Relaxed structures: Rb2MgMnF6

One point defect at a time was put into Rb2MgMnF6: F vacancy; Mg vacancy; Li interstitial. The perfect cell has 40 atoms. Its lattice was held, and the atoms relaxed.

A neutral F vacancy in Rb2MgMnF6 (Fm-3m), 40-atom cell, spin-polarized, relaxed in r2SCAN:
{"group": "P4mm", "cell": {"a": 8.283, "c": 8.283}, "sites": [["F", "1a", 0, 0, 0.243], ["F", "1a", 0, 0, 0.7572], ["F", "1b", 0.5, 0.5, 0.2417], ["F", "2c", 0, 0.5, 0.2567], ["F", "2c", 0, 0.5, 0.7426], ["F", "4e", 0, 0.2431, 0.0006], ["F", "4e", 0, 0.2572, 0.4993], ["F", "4f", 0.2437, 0.5, 0.5006], ["F", "4f", 0.2581, 0.5, 0.9963], ["Mg", "1a", 0, 0, 0.0009], ["Mg", "1b", 0.5, 0.5, 0.0055], ["Mg", "2c", 0, 0.5, 0.5], ["Mn", "1a", 0, 0, 0.4991], ["Mn", "1b", 0.5, 0.5, 0.512], ["Mn", "2c", 0, 0.5, 0.9994], ["Rb", "4d", 0.248, 0.248, 0.7491], ["Rb", "4d", 0.2513, 0.2513, 0.2509]]}

A neutral F vacancy in Rb2MgMnF6 (Fm-3m), 40-atom cell, spin-polarized, relaxed in PBEsol:
{"group": "P4mm", "cell": {"a": 8.274, "c": 8.274}, "sites": [["F", "1a", 0, 0, 0.2441], ["F", "1a", 0, 0, 0.7566], ["F", "1b", 0.5, 0.5, 0.2401], ["F", "2c", 0, 0.5, 0.2563], ["F", "2c", 0, 0.5, 0.7434], ["F", "4e", 0, 0.2439, 0.001], ["F", "4e", 0, 0.2566, 0.4992], ["F", "4f", 0.2455, 0.5, 0.5023], ["F", "4f", 0.2573, 0.5, 0.9944], ["Mg", "1a", 0, 0, 0.0012], ["Mg", "1b", 0.5, 0.5, 0.0041], ["Mg", "2c", 0, 0.5, 0.5004], ["Mn", "1a", 0, 0, 0.499], ["Mn", "1b", 0.5, 0.5, 0.5124], ["Mn", "2c", 0, 0.5, 0.9993], ["Rb", "4d", 0.2478, 0.2478, 0.7492], ["Rb", "4d", 0.2518, 0.2518, 0.2508]]}

A neutral F vacancy in Rb2MgMnF6 (Fm-3m), 40-atom cell, spin-polarized, relaxed in r2SCAN+rVV10:
{"group": "P4mm", "cell": {"a": 8.241, "c": 8.241}, "sites": [["F", "1a", 0, 0, 0.243], ["F", "1a", 0, 0, 0.7573], ["F", "1b", 0.5, 0.5, 0.2419], ["F", "2c", 0, 0.5, 0.2568], ["F", "2c", 0, 0.5, 0.7425], ["F", "4e", 0, 0.243, 0.0006], ["F", "4e", 0, 0.2573, 0.4992], ["F", "4f", 0.2438, 0.5, 0.5007], ["F", "4f", 0.258, 0.5, 0.9962], ["Mg", "1a", 0, 0, 0.001], ["Mg", "1b", 0.5, 0.5, 0.0043], ["Mg", "2c", 0, 0.5, 0.5], ["Mn", "1a", 0, 0, 0.499], ["Mn", "1b", 0.5, 0.5, 0.513], ["Mn", "2c", 0, 0.5, 0.9994], ["Rb", "4d", 0.2477, 0.2477, 0.7491], ["Rb", "4d", 0.2514, 0.2514, 0.2508]]}

A neutral Mg vacancy in Rb2MgMnF6 (Fm-3m), 40-atom cell, spin-polarized, relaxed in r2SCAN:
{"group": "Pm-3m", "cell": {"a": 8.283}, "sites": [["F", "6e", 0, 0, 0.2773], ["F", "6f", 0.2412, 0.5, 0.5], ["F", "12h", 0, 0.2536, 0.5], ["Mg", "3c", 0, 0.5, 0.5], ["Mn", "1b", 0.5, 0.5, 0.5], ["Mn", "3d", 0, 0, 0.5], ["Rb", "8g", 0.2436, 0.2436, 0.2436]]}

A neutral Mg vacancy in Rb2MgMnF6 (Fm-3m), 40-atom cell, spin-polarized, relaxed in PBEsol:
{"group": "Pm-3m", "cell": {"a": 8.274}, "sites": [["F", "6e", 0, 0, 0.2778], ["F", "6f", 0.2423, 0.5, 0.5], ["F", "12h", 0, 0.2532, 0.5], ["Mg", "3c", 0, 0.5, 0.5], ["Mn", "1b", 0.5, 0.5, 0.5], ["Mn", "3d", 0, 0, 0.5], ["Rb", "8g", 0.2436, 0.2436, 0.2436]]}

A neutral Mg vacancy in Rb2MgMnF6 (Fm-3m), 40-atom cell, spin-polarized, relaxed in r2SCAN+rVV10:
{"group": "Pm-3m", "cell": {"a": 8.241}, "sites": [["F", "6e", 0, 0, 0.2761], ["F", "6f", 0.2412, 0.5, 0.5], ["F", "12h", 0, 0.2536, 0.5], ["Mg", "3c", 0, 0.5, 0.5], ["Mn", "1b", 0.5, 0.5, 0.5], ["Mn", "3d", 0, 0, 0.5], ["Rb", "8g", 0.2437, 0.2437, 0.2437]]}

A neutral Li interstitial in Rb2MgMnF6 (Fm-3m), 40-atom cell, spin-polarized, relaxed in r2SCAN:
{"group": "Cmmm", "cell": {"a": 11.714, "b": 11.714, "c": 8.283}, "sites": [["F", "8n", 0, 0.2505, 0.2423], ["F", "8o", 0.2459, 0.5, 0.2585], ["F", "8p", 0.1199, 0.1281, 0], ["F", "8p", 0.122, 0.3671, 0], ["F", "8q", 0.1164, 0.3903, 0.5], ["F", "8q", 0.1349, 0.1214, 0.5], ["Li", "2c", 0, 0.5, 0.5], ["Mg", "4h", 0.2492, 0.5, 0.5], ["Mg", "4i", 0, 0.246, 0], ["Mn", "4g", 0.2468, 0, 0], ["Mn", "4j", 0, 0.2436, 0.5], ["Rb", "4k", 0, 0, 0.2506], ["Rb", "4l", 0, 0.5, 0.2074], ["Rb", "8m", 0.25, 0.25, 0.2489]]}

A neutral Li interstitial in Rb2MgMnF6 (Fm-3m), 40-atom cell, spin-polarized, relaxed in PBEsol:
{"group": "Cmmm", "cell": {"a": 11.701, "b": 11.701, "c": 8.274}, "sites": [["F", "8n", 0, 0.2504, 0.2435], ["F", "8o", 0.2459, 0.5, 0.2577], ["F", "8p", 0.1201, 0.128, 0], ["F", "8p", 0.1219, 0.3673, 0], ["F", "8q", 0.1165, 0.3901, 0.5], ["F", "8q", 0.1346, 0.1218, 0.5], ["Li", "2c", 0, 0.5, 0.5], ["Mg", "4h", 0.2494, 0.5, 0.5], ["Mg", "4i", 0, 0.246, 0], ["Mn", "4g", 0.2467, 0, 0], ["Mn", "4j", 0, 0.2437, 0.5], ["Rb", "4k", 0, 0, 0.2503], ["Rb", "4l", 0, 0.5, 0.2058], ["Rb", "8m", 0.25, 0.25, 0.2483]]}

A neutral Li interstitial in Rb2MgMnF6 (Fm-3m), 40-atom cell, spin-polarized, relaxed in r2SCAN+rVV10:
{"group": "Cmmm", "cell": {"a": 11.654, "b": 11.654, "c": 8.241}, "sites": [["F", "8n", 0, 0.2508, 0.2422], ["F", "8o", 0.2458, 0.5, 0.2584], ["F", "8p", 0.1199, 0.1281, 0], ["F", "8p", 0.1223, 0.3671, 0], ["F", "8q", 0.1167, 0.39, 0.5], ["F", "8q", 0.1349, 0.1214, 0.5], ["Li", "2c", 0, 0.5, 0.5], ["Mg", "4h", 0.2492, 0.5, 0.5], ["Mg", "4i", 0, 0.2462, 0], ["Mn", "4g", 0.2469, 0, 0], ["Mn", "4j", 0, 0.2436, 0.5], ["Rb", "4k", 0, 0, 0.2507], ["Rb", "4l", 0, 0.5, 0.2079], ["Rb", "8m", 0.25, 0.25, 0.2492]]}
